Relaxed structures: Ge3Si2C

Biaxial strain was applied to Ge3Si2C in the (11-20) plane. Positive strain is tensile. Indices refer to the conventional cell of the ordered crystal (P3m1). The atoms and the rest of the lattice relaxed, so that the only stress is the imposed one.

Ge3Si2C (P3m1), relaxed in r2SCAN (our DFT code):
{"group": "P3m1", "cell": {"a": 3.718, "c": 9.111}, "sites": [["C", "1b", "1/3", "2/3", 0.0731], ["Ge", "1a", 0, 0, 0.5002], ["Ge", "1a", 0, 0, 0.7669], ["Ge", "1c", "2/3", "1/3", 0.1403], ["Si", "1b", "1/3", "2/3", 0.8657], ["Si", "1c", "2/3", "1/3", 0.4038]]}

Ge3Si2C (P3m1), relaxed in PBEsol (our DFT code):
{"group": "P3m1", "cell": {"a": 3.706, "c": 9.121}, "sites": [["C", "1b", "1/3", "2/3", 0.0743], ["Ge", "1a", 0, 0, 0.5004], ["Ge", "1a", 0, 0, 0.7666], ["Ge", "1c", "2/3", "1/3", 0.139], ["Si", "1b", "1/3", "2/3", 0.8673], ["Si", "1c", "2/3", "1/3", 0.4024]]}

Ge3Si2C (P3m1), relaxed in LDA (VASP):
{"group": "P3m1", "cell": {"a": 3.697, "c": 9.096}, "sites": [["C", "1b", "1/3", "2/3", 0.0742], ["Ge", "1a", 0, 0, 0.5004], ["Ge", "1a", 0, 0, 0.7667], ["Ge", "1c", "2/3", "1/3", 0.1391], ["Si", "1b", "1/3", "2/3", 0.8677], ["Si", "1c", "2/3", "1/3", 0.4021]]}

Ge3Si2C (P3m1), relaxed in SG4 (VASP):
{"group": "P3m1", "cell": {"a": 3.69, "c": 9.106}, "sites": [["C", "1b", "1/3", "2/3", 0.0749], ["Ge", "1a", 0, 0, 0.5006], ["Ge", "1a", 0, 0, 0.7664], ["Ge", "1c", "2/3", "1/3", 0.1385], ["Si", "1b", "1/3", "2/3", 0.868], ["Si", "1c", "2/3", "1/3", 0.4016]]}

Ge3Si2C (P3m1), relaxed in r2SCAN+SOC (our DFT code):
{"group": "P3m1", "cell": {"a": 3.718, "c": 9.112}, "sites": [["C", "1b", "1/3", "2/3", 0.0731], ["Ge", "1a", 0, 0, 0.5001], ["Ge", "1a", 0, 0, 0.7669], ["Ge", "1c", "2/3", "1/3", 0.1403], ["Si", "1b", "1/3", "2/3", 0.8658], ["Si", "1c", "2/3", "1/3", 0.4038]]}

Ge3Si2C (P3m1), +0.8% biaxial strain in the (11-20) plane, relaxed in r2SCAN (our DFT code):
{"group": "Cm", "cell": {"a": 6.491, "b": 3.702, "c": 9.185, "beta": 90.0}, "sites": [["C", "2a", 0.1674, 0.5, 0.9275], ["Ge", "2a", 0.001, 0, 0.4996], ["Ge", "2a", 0.3328, 0, 0.8597], ["Ge", "2a", 0.4988, 0.5, 0.233], ["Si", "2a", 0.167, 0.5, 0.1339], ["Si", "2a", 0.333, 0, 0.5963]]}

Ge3Si2C (P3m1), +0.8% biaxial strain in the (11-20) plane, relaxed in PBEsol (our DFT code):
{"group": "Cm", "cell": {"a": 6.471, "b": 3.689, "c": 9.194, "beta": 90.0}, "sites": [["C", "2a", 0.1672, 0.5, 0.9263], ["Ge", "2a", 0.0013, 0, 0.4993], ["Ge", "2a", 0.333, 0, 0.8609], ["Ge", "2a", 0.4985, 0.5, 0.2334], ["Si", "2a", 0.1669, 0.5, 0.1323], ["Si", "2a", 0.3331, 0, 0.5977]]}

Ge3Si2C (P3m1), +0.8% biaxial strain in the (11-20) plane, relaxed in LDA (VASP):
{"group": "Cm", "cell": {"a": 6.454, "b": 3.679, "c": 9.169, "beta": 90.0}, "sites": [["C", "2a", 0.1672, 0.5, 0.9264], ["Ge", "2a", 0.0013, 0, 0.4993], ["Ge", "2a", 0.3331, 0, 0.8609], ["Ge", "2a", 0.4984, 0.5, 0.2334], ["Si", "2a", 0.1668, 0.5, 0.132], ["Si", "2a", 0.3331, 0, 0.598]]}

Ge3Si2C (P3m1), +0.8% biaxial strain in the (11-20) plane, relaxed in SG4 (VASP):
{"group": "Cm", "cell": {"a": 6.443, "b": 3.672, "c": 9.179, "beta": 90.0}, "sites": [["C", "2a", 0.1671, 0.5, 0.9257], ["Ge", "2a", 0.0017, 0, 0.4991], ["Ge", "2a", 0.333, 0, 0.8614], ["Ge", "2a", 0.4981, 0.5, 0.2336], ["Si", "2a", 0.1666, 0.5, 0.1316], ["Si", "2a", 0.3335, 0, 0.5985]]}

Ge3Si2C (P3m1), +0.8% biaxial strain in the (11-20) plane, relaxed in r2SCAN+SOC (our DFT code):
{"group": "Cm", "cell": {"a": 6.491, "b": 3.702, "c": 9.185, "beta": 90.0}, "sites": [["C", "2a", 0.1673, 0.5, 0.9275], ["Ge", "2a", 0.0011, 0, 0.4996], ["Ge", "2a", 0.3328, 0, 0.8597], ["Ge", "2a", 0.4988, 0.5, 0.2331], ["Si", "2a", 0.167, 0.5, 0.1339], ["Si", "2a", 0.333, 0, 0.5963]]}

Ge3Si2C (P3m1), +1.6% biaxial strain in the (11-20) plane, relaxed in r2SCAN (our DFT code):
{"group": "Cm", "cell": {"a": 6.542, "b": 3.687, "c": 9.258, "beta": 90.0}, "sites": [["C", "2a", 0.1682, 0.5, 0.9281], ["Ge", "2a", 0.0019, 0, 0.4993], ["Ge", "2a", 0.3321, 0, 0.8597], ["Ge", "2a", 0.4978, 0.5, 0.233], ["Si", "2a", 0.1675, 0.5, 0.1336], ["Si", "2a", 0.3325, 0, 0.5963]]}

Ge3Si2C (P3m1), +1.6% biaxial strain in the (11-20) plane, relaxed in PBEsol (our DFT code):
{"group": "Cm", "cell": {"a": 6.522, "b": 3.673, "c": 9.267, "beta": 90.0}, "sites": [["C", "2a", 0.1679, 0.5, 0.927], ["Ge", "2a", 0.0023, 0, 0.499], ["Ge", "2a", 0.3325, 0, 0.8609], ["Ge", "2a", 0.4973, 0.5, 0.2334], ["Si", "2a", 0.1672, 0.5, 0.1319], ["Si", "2a", 0.3328, 0, 0.5978]]}

Ge3Si2C (P3m1), +1.6% biaxial strain in the (11-20) plane, relaxed in LDA (VASP):
{"group": "Cm", "cell": {"a": 6.505, "b": 3.662, "c": 9.242, "beta": 90.0}, "sites": [["C", "2a", 0.1679, 0.5, 0.9271], ["Ge", "2a", 0.0023, 0, 0.4991], ["Ge", "2a", 0.3327, 0, 0.8609], ["Ge", "2a", 0.4972, 0.5, 0.2333], ["Si", "2a", 0.1671, 0.5, 0.1316], ["Si", "2a", 0.3328, 0, 0.5981]]}

Ge3Si2C (P3m1), +1.6% biaxial strain in the (11-20) plane, relaxed in SG4 (VASP):
{"group": "Cm", "cell": {"a": 6.494, "b": 3.655, "c": 9.252, "beta": 90.0}, "sites": [["C", "2a", 0.1677, 0.5, 0.9263], ["Ge", "2a", 0.0029, 0, 0.4989], ["Ge", "2a", 0.3326, 0, 0.8614], ["Ge", "2a", 0.4968, 0.5, 0.2336], ["Si", "2a", 0.1669, 0.5, 0.1312], ["Si", "2a", 0.3332, 0, 0.5986]]}

Ge3Si2C (P3m1), +1.6% biaxial strain in the (11-20) plane, relaxed in r2SCAN+SOC (our DFT code):
{"group": "Cm", "cell": {"a": 6.542, "b": 3.687, "c": 9.257, "beta": 90.0}, "sites": [["C", "2a", 0.1682, 0.5, 0.9281], ["Ge", "2a", 0.0019, 0, 0.4993], ["Ge", "2a", 0.3321, 0, 0.8597], ["Ge", "2a", 0.4978, 0.5, 0.233], ["Si", "2a", 0.1675, 0.5, 0.1336], ["Si", "2a", 0.3326, 0, 0.5963]]}

Ge3Si2C (P3m1), +2.4% biaxial strain in the (11-20) plane, relaxed in r2SCAN (our DFT code):
{"group": "Cm", "cell": {"a": 6.594, "b": 3.674, "c": 9.331, "beta": 90.0}, "sites": [["C", "2a", 0.1692, 0.5, 0.9287], ["Ge", "2a", 0.0025, 0, 0.4991], ["Ge", "2a", 0.3312, 0, 0.8597], ["Ge", "2a", 0.4971, 0.5, 0.2328], ["Si", "2a", 0.1681, 0.5, 0.1333], ["Si", "2a", 0.332, 0, 0.5963]]}

Ge3Si2C (P3m1), +2.4% biaxial strain in the (11-20) plane, relaxed in PBEsol (our DFT code):
{"group": "Cm", "cell": {"a": 6.573, "b": 3.658, "c": 9.34, "beta": 90.0}, "sites": [["C", "2a", 0.1687, 0.5, 0.9276], ["Ge", "2a", 0.0031, 0, 0.4988], ["Ge", "2a", 0.3319, 0, 0.8609], ["Ge", "2a", 0.4963, 0.5, 0.2333], ["Si", "2a", 0.1677, 0.5, 0.1316], ["Si", "2a", 0.3323, 0, 0.5978]]}

Ge3Si2C (P3m1), +2.4% biaxial strain in the (11-20) plane, relaxed in LDA (VASP):
{"group": "Cm", "cell": {"a": 6.557, "b": 3.647, "c": 9.314, "beta": 90.0}, "sites": [["C", "2a", 0.1687, 0.5, 0.9277], ["Ge", "2a", 0.0031, 0, 0.4988], ["Ge", "2a", 0.3321, 0, 0.8609], ["Ge", "2a", 0.4962, 0.5, 0.2332], ["Si", "2a", 0.1676, 0.5, 0.1312], ["Si", "2a", 0.3323, 0, 0.5981]]}

Ge3Si2C (P3m1), +2.4% biaxial strain in the (11-20) plane, relaxed in SG4 (VASP):
{"group": "Cm", "cell": {"a": 6.545, "b": 3.639, "c": 9.325, "beta": 90.0}, "sites": [["C", "2a", 0.1684, 0.5, 0.927], ["Ge", "2a", 0.0037, 0, 0.4986], ["Ge", "2a", 0.3321, 0, 0.8614], ["Ge", "2a", 0.4957, 0.5, 0.2335], ["Si", "2a", 0.1673, 0.5, 0.1308], ["Si", "2a", 0.3326, 0, 0.5986]]}

Ge3Si2C (P3m1), +2.4% biaxial strain in the (11-20) plane, relaxed in r2SCAN+SOC (our DFT code):
{"group": "Cm", "cell": {"a": 6.594, "b": 3.674, "c": 9.33, "beta": 90.0}, "sites": [["C", "2a", 0.1692, 0.5, 0.9287], ["Ge", "2a", 0.0025, 0, 0.4991], ["Ge", "2a", 0.3312, 0, 0.8597], ["Ge", "2a", 0.4971, 0.5, 0.2329], ["Si", "2a", 0.1681, 0.5, 0.1332], ["Si", "2a", 0.332, 0, 0.5963]]}

Ge3Si2C (P3m1), +2.4% biaxial strain in the (11-20) plane, other dimensions held, relaxed in r2SCAN (our DFT code):
{"group": "Cm", "cell": {"a": 6.594, "b": 3.718, "c": 9.331, "beta": 90.0}, "sites": [["C", "2a", 0.1684, 0.5, 0.9289], ["Ge", "2a", 0.0016, 0, 0.4995], ["Ge", "2a", 0.3319, 0, 0.8597], ["Ge", "2a", 0.4981, 0.5, 0.2324], ["Si", "2a", 0.1677, 0.5, 0.1335], ["Si", "2a", 0.3324, 0, 0.5959]]}

Ge3Si2C (P3m1), +2.4% biaxial strain in the (11-20) plane, other dimensions held, relaxed in PBEsol (our DFT code):
{"group": "Cm", "cell": {"a": 6.573, "b": 3.706, "c": 9.34, "beta": 90.0}, "sites": [["C", "2a", 0.1681, 0.5, 0.9278], ["Ge", "2a", 0.0019, 0, 0.4992], ["Ge", "2a", 0.3323, 0, 0.861], ["Ge", "2a", 0.4977, 0.5, 0.2328], ["Si", "2a", 0.1674, 0.5, 0.1319], ["Si", "2a", 0.3326, 0, 0.5973]]}

Ge3Si2C (P3m1), +2.4% biaxial strain in the (11-20) plane, other dimensions held, relaxed in LDA (VASP):
{"group": "Cm", "cell": {"a": 6.557, "b": 3.697, "c": 9.314, "beta": 90.0}, "sites": [["C", "2a", 0.1681, 0.5, 0.9279], ["Ge", "2a", 0.0019, 0, 0.4992], ["Ge", "2a", 0.3324, 0, 0.8609], ["Ge", "2a", 0.4977, 0.5, 0.2328], ["Si", "2a", 0.1673, 0.5, 0.1316], ["Si", "2a", 0.3326, 0, 0.5975]]}

Ge3Si2C (P3m1), +2.4% biaxial strain in the (11-20) plane, other dimensions held, relaxed in SG4 (VASP):
{"group": "Cm", "cell": {"a": 6.545, "b": 3.69, "c": 9.325, "beta": 90.0}, "sites": [["C", "2a", 0.1679, 0.5, 0.9272], ["Ge", "2a", 0.0022, 0, 0.4991], ["Ge", "2a", 0.3324, 0, 0.8614], ["Ge", "2a", 0.4974, 0.5, 0.233], ["Si", "2a", 0.1671, 0.5, 0.1313], ["Si", "2a", 0.3329, 0, 0.598]]}

Ge3Si2C (P3m1), +2.4% biaxial strain in the (11-20) plane, other dimensions held, relaxed in r2SCAN+SOC (our DFT code):
{"group": "Cm", "cell": {"a": 6.594, "b": 3.718, "c": 9.33, "beta": 90.0}, "sites": [["C", "2a", 0.1684, 0.5, 0.9289], ["Ge", "2a", 0.0016, 0, 0.4995], ["Ge", "2a", 0.3318, 0, 0.8597], ["Ge", "2a", 0.4981, 0.5, 0.2325], ["Si", "2a", 0.1676, 0.5, 0.1335], ["Si", "2a", 0.3324, 0, 0.5959]]}
